Relaxed structures: Ga4PAs3

In Ga4PAs3, every Ga atom was replaced by Al or In. Each began in the structure of Ga4PAs3, and the atoms and the lattice relaxed within its symmetry.

In4PAs3 (Amm2), relaxed in PBE (Quantum ESPRESSO):
{"group": "Amm2", "cell": {"a": 4.333, "b": 8.673, "c": 12.258}, "sites": [["As", "2b", 0.5, 0, 0.3745], ["As", "4d", 0, 0.2493, 0.125], ["In", "2a", 0, 0, 0.5004], ["In", "2a", 0, 0, 0.9954], ["In", "4e", 0.5, 0.2449, 0.7523], ["P", "2b", 0.5, 0, 0.8752]]}

Al4PAs3 (Amm2), held on the lattice of Ga4PAs3, relaxed in PBE (Quantum ESPRESSO):
{"group": "Amm2", "cell": {"a": 4.022, "b": 8.044, "c": 11.37}, "sites": [["Al", "2a", 0, 0, 0.5003], ["Al", "2a", 0, 0, 0.9951], ["Al", "4e", 0.5, 0.2446, 0.7523], ["As", "2b", 0.5, 0, 0.3747], ["As", "4d", 0, 0.2494, 0.125], ["P", "2b", 0.5, 0, 0.8752]]}
